Relaxed structures: V2TaNbO8

In V2TaNbO8, the spins of the V atoms were started parallel, alternating in sign from one plane of V to the next, or absent. Indices refer to the conventional cell of the ordered crystal (Cmm2). On the tetragonal axes of the simpler crystal in which Nb and Ta aren't told apart, (110) is of the type {100}. The atoms, the lattice and the sizes of the moments relaxed in each state.

V2TaNbO8 (Cmm2), spins ferromagnetic, relaxed in PBEsol (VASP):
{"group": "Cmm2", "cell": {"a": 6.614, "b": 6.615, "c": 5.925}, "sites": [["Nb", "2b", 0, 0.5, 0.7333], ["O", "4d", 0.1977, 0, 0.7514], ["O", "4d", 0.2048, 0, 0.251], ["O", "4e", 0, 0.2935, 0.5004], ["O", "4e", 0, 0.3024, 0.0008], ["Ta", "2a", 0, 0, 0.0106], ["V", "2a", 0, 0, 0.4915], ["V", "2b", 0, 0.5, 0.2576]]}

V2TaNbO8 (Cmm2), spins alternating (110) planes, relaxed in r2SCAN (VASP):
{"group": "Cmm2", "cell": {"a": 6.615, "b": 6.621, "c": 6.07}, "sites": [["Nb", "2b", 0, 0.5, 0.2654], ["O", "4d", 0.1988, 0, 0.2447], ["O", "4d", 0.2012, 0, 0.7547], ["O", "4e", 0, 0.2982, 0.4938], ["O", "4e", 0, 0.301, 0.0044], ["Ta", "2a", 0, 0, 0.9883], ["V", "2a", 0, 0, 0.5016], ["V", "2b", 0, 0.5, 0.7496]]}

V2TaNbO8 (Cmm2), spins alternating (110) planes, relaxed in PBEsol (VASP):
{"group": "Cmm2", "cell": {"a": 6.62, "b": 6.621, "c": 5.915}, "sites": [["Nb", "2b", 0, 0.5, 0.2663], ["O", "4d", 0.1972, 0.5, 0.9984], ["O", "4d", 0.2068, 0.5, 0.4982], ["O", "4e", 0, 0.197, 0.2505], ["O", "4e", 0, 0.2047, 0.7504], ["Ta", "2a", 0, 0, 0.9891], ["V", "2a", 0, 0, 0.5055], ["V", "2b", 0, 0.5, 0.744]]}

V2TaNbO8 (Cmm2), no spin, relaxed in r2SCAN (VASP):
{"group": "Cmm2", "cell": {"a": 6.622, "b": 6.641, "c": 5.862}, "sites": [["Nb", "2b", 0, 0.5, 0.2697], ["O", "4d", 0.1992, 0.5, 0.0022], ["O", "4d", 0.2178, 0.5, 0.5186], ["O", "4e", 0, 0.1988, 0.2493], ["O", "4e", 0, 0.2089, 0.7479], ["Ta", "2a", 0, 0, 0.9788], ["V", "2a", 0, 0, 0.4913], ["V", "2b", 0, 0.5, 0.7242]]}

V2TaNbO8 (Cmm2), no spin, relaxed in PBEsol (VASP):
{"group": "Cmm2", "cell": {"a": 6.603, "b": 6.642, "c": 5.818}, "sites": [["Nb", "2b", 0, 0.5, 0.2682], ["O", "4d", 0.198, 0.5, 0.0003], ["O", "4d", 0.2158, 0.5, 0.521], ["O", "4e", 0, 0.1993, 0.2508], ["O", "4e", 0, 0.2071, 0.745], ["Ta", "2a", 0, 0, 0.9805], ["V", "2a", 0, 0, 0.491], ["V", "2b", 0, 0.5, 0.7265]]}
